Relaxed structures: InS

A uniaxial stress strained a sheet of InS in its plane, at right angles to a shortest lattice vector. Positive strain is tensile. The atoms and the rest of the lattice relaxed, so that the only stress is the imposed one.

A sheet of InS, -1.5% uniaxial strain in its plane, at right angles to a shortest lattice vector, relaxed in PBEsol (GPAW):
4
Lattice="3.2691 -1.9254 0 0 3.8507 0 0 0 18.1621" pbc="T T F"
S 3.261 1.925 6.493
In 2.188 0 7.697
In 2.188 0 10.465
S 3.261 1.925 11.669

A sheet of InS, -0.75% uniaxial strain in its plane, at right angles to a shortest lattice vector, relaxed in PBEsol (GPAW):
4
Lattice="3.294 -1.9206 0 0 3.8413 0 0 0 18.1621" pbc="T T F"
S 3.29 1.921 6.498
In 2.2 0 7.696
In 2.2 0 10.466
S 3.29 1.921 11.664

A sheet of InS, +0.75% uniaxial strain in its plane, at right angles to a shortest lattice vector, relaxed in PBEsol (GPAW):
4
Lattice="3.3438 -1.912 0 0 3.824 0 0 0 18.1621" pbc="T T F"
S 0.004 0 6.509
In 2.225 0 7.696
In 2.225 0 10.466
S 0.004 0 11.653

A sheet of InS, +1.5% uniaxial strain in its plane, at right angles to a shortest lattice vector, relaxed in PBEsol (GPAW):
4
Lattice="3.3687 -1.908 0 0 3.816 0 0 0 18.1621" pbc="T T F"
S 0.008 0 6.515
In 2.238 0 7.696
In 2.238 0 10.467
S 0.008 0 11.647

A sheet of InS, +1.5% uniaxial strain in its plane, at right angles to a shortest lattice vector, other dimensions held, relaxed in PBEsol (GPAW):
4
Lattice="3.3687 -1.9162 0 0 3.8323 0 0 0 18.1621" pbc="T T F"
S 0.006 0 6.519
In 2.24 0 7.695
In 2.24 0 10.467
S 0.006 0 11.643
